Relaxed structures: Co4Al3Fe

In Co4Al3Fe, every Fe atom was replaced by Ti or Hf. Each began in the structure of Co4Al3Fe, and the atoms and the lattice relaxed within its symmetry.

Co4TiAl3 (Im-3m), held on the lattice of Co4Al3Fe, spin-polarized, relaxed in PBE (GPAW):
{"group": "Im-3m", "cell": {"a": 5.709}, "sites": [["Al", "6b", 0, 0, 0.5], ["Co", "8c", 0.25, 0.25, 0.25], ["Ti", "2a", 0, 0, 0]]}
